Relaxed structures: Sc2GaN3

In Sc2GaN3, every Sc atom was replaced by Al or In. Each began in the structure of Sc2GaN3, and the atoms and the lattice relaxed within its symmetry.

Al2GaN3 (P-3m1), relaxed in PBEsol (VASP):
{"group": "P-3m1", "cell": {"a": 2.903, "c": 7.116}, "sites": [["Al", "2d", "1/3", "2/3", 0.3363], ["Ga", "1a", 0, 0, 0], ["N", "1b", 0, 0, 0.5], ["N", "2d", "1/3", "2/3", 0.8247]]}

In2GaN3 (P-3m1), relaxed in PBEsol (VASP):
{"group": "P-3m1", "cell": {"a": 3.189, "c": 7.842}, "sites": [["Ga", "1a", 0, 0, 0], ["In", "2d", "1/3", "2/3", 0.3258], ["N", "1b", 0, 0, 0.5], ["N", "2d", "1/3", "2/3", 0.8521]]}

In2GaN3 (P-3m1), held on the lattice of Sc2GaN3, relaxed in PBEsol (VASP):
{"group": "P-3m1", "cell": {"a": 3.128, "c": 7.503}, "sites": [["Ga", "1a", 0, 0, 0], ["In", "2d", "1/3", "2/3", 0.3253], ["N", "1b", 0, 0, 0.5], ["N", "2d", "1/3", "2/3", 0.8528]]}
